Trigonal YNiAl4Ge2 from first principles

The starting structure is a calculated one from the Open Quantum Materials Database.

The DFT code relaxed the cell in PBEsol, with the DFT code's soft PAW datasets, plane waves to 420 eV, Gaussian smearing of 0.1 eV. A copy was also relaxed with the hybrid HSE06 and the machine-learned potential SevenNet-0.

Computing times, on virtual CPUs of a shared AMD EPYC server
Method | k-points | One run
PBEsol | 10×10×10 | 61 s on 1 CPU
r2SCAN | 10×10×10 | 61 s on 1 CPU
HSE06 | 8×8×8 | 2.5 min on 16 CPUs
SevenNet-0 | n/a | under 1 s on 1 CPU
One run is the wall time to compute the 8-atom cell from scratch, at fixed geometry with those k-points, plus any analysis of its bands, orbitals and charges, which differs between methods.

The properties listed below are for a state with no moment on Ni. HSE06 tends to make a metal's bands too wide and its moments too large, so a GGA is often nearer to measurement. The density of states is a broadened average over interpolated bands, and can be 20% or more from the value at the Fermi level itself.

Property | PBEsol | HSE06 | SevenNet-0
Formation energy (eV/atom) | −0.517 | −0.568 | −0.516
Volume per atom (Å³) | 18.19 | 18.44 | 18.76
Bulk modulus (GPa) | 93 | n/a | 86
Density of states at E_F (states/eV per atom) | 0.21 | 0.15 | n/a
Shear modulus (GPa) | 60 | n/a | 25
Debye temperature from elasticity (K) | 453 | n/a | 303

It has no band gap in PBEsol. It has none in HSE06 either.

The measured lattice constant a is 4.083 Å (Witt et al., 2020; one of 2 reports), while PBEsol gives 4.060 Å. The measured lattice constant c is 30.845 Å (Witt et al., 2020; one of 2 reports), while PBEsol gives 30.585 Å. The measured volume per atom is 18.56 Å³ (Witt et al., 2020; one of 2 reports), while PBEsol gives 18.19 Å³.

At 0 K, PBEsol finds no imaginary vibration at the zone centre.

The crystal is trigonal (R-3m). Its primitive cell in extended XYZ format, in Å:
8
Lattice="2.0299 3.5159 0 -2.0299 3.5159 0 0 -2.3439 10.1951" pbc="T T T"
Al 0 0 5.79
Al 0 4.688 4.406
Al 0 2.344 2.718
Al 0 2.344 7.477
Ni 0 2.344 5.098
Ge 0 0 8.484
Ge 0 4.688 1.711
Y 0 0 0